Computed properties of Y4MgZn (P4/mmm)

This crystal was built from Y4AgZn (P4/mmm) by replacing Ag by Au, then replacing Au by Mg.

Method
Our DFT code relaxed the cell in r2SCAN, with our DFT code's soft PAW datasets, plane waves to 500 eV, Gaussian smearing of 0.1 eV. A copy was also relaxed with the hybrid HSE06 (our DFT code), PBEsol (our DFT code) and the machine-learned potential SevenNet-0.

Computing times, on virtual CPUs of a shared Intel Xeon server
Method | k-points | One run
r2SCAN (our DFT code) | 11×11×3 | 54 s on 1 CPU
PBEsol (our DFT code) | 11×11×3 | 40 s on 1 CPU
rSCAN (VASP) | 11×11×3 | not given
OFR2 (VASP) | 11×11×3 | not given
HSE06 (our DFT code) | 9×9×3 | 53 s on 4 CPUs
SevenNet-0 | n/a | under 1 s on 1 CPU
One run is the wall time to compute the 6-atom cell from scratch, at fixed geometry with those k-points, plus any analysis of its bands, orbitals and charges, which differs between methods.

HSE06 tends to make a metal's bands too wide and its moments too large, so a GGA is often nearer to measurement. The density of states is a broadened average over interpolated bands, and can be 20% or more from the value at the Fermi level itself.

Structure
data_Y4MgZn
_symmetry_space_group_name_H-M 'P4/mmm'
_symmetry_Int_Tables_number 123
_cell_length_a 3.643
_cell_length_b 3.643
_cell_length_c 12.707
_cell_angle_alpha 90
_cell_angle_beta 90
_cell_angle_gamma 90
loop_
_atom_site_label
_atom_site_fract_x
_atom_site_fract_y
_atom_site_fract_z
Zn1 0.5 0.5 0.5
Y1 0 0 0.3652
Y2 0.5 0.5 0.1589
Mg1 0 0 0

Stability
At 0 K, r2SCAN finds no imaginary vibration at the zone centre.

Properties
Formation energy (eV/atom): r2SCAN gives −0.150, HSE06 gives −0.166, PBEsol gives −0.129, SevenNet-0 gives −0.153
Volume per atom (Å³): r2SCAN gives 28.10, HSE06 gives 28.30, PBEsol gives 26.64, SevenNet-0 gives 27.79
Bulk modulus (GPa): HSE06 gives 47, PBEsol gives 46, SevenNet-0 gives 49
Density of states at E_F (states/eV per atom): r2SCAN gives 1.24, HSE06 gives 0.69, PBEsol gives 1.43
Shear modulus (GPa): HSE06 gives 36, PBEsol gives 23, SevenNet-0 gives 10
Debye temperature from elasticity (K): HSE06 gives 311, PBEsol gives 248, SevenNet-0 gives 165
Highest phonon at Γ (cm⁻¹): r2SCAN gives 224, HSE06 gives 237, PBEsol gives 211, SevenNet-0 gives 198

It has no band gap in r2SCAN, and the states at the Fermi level are mainly Y d. It has none in HSE06 either.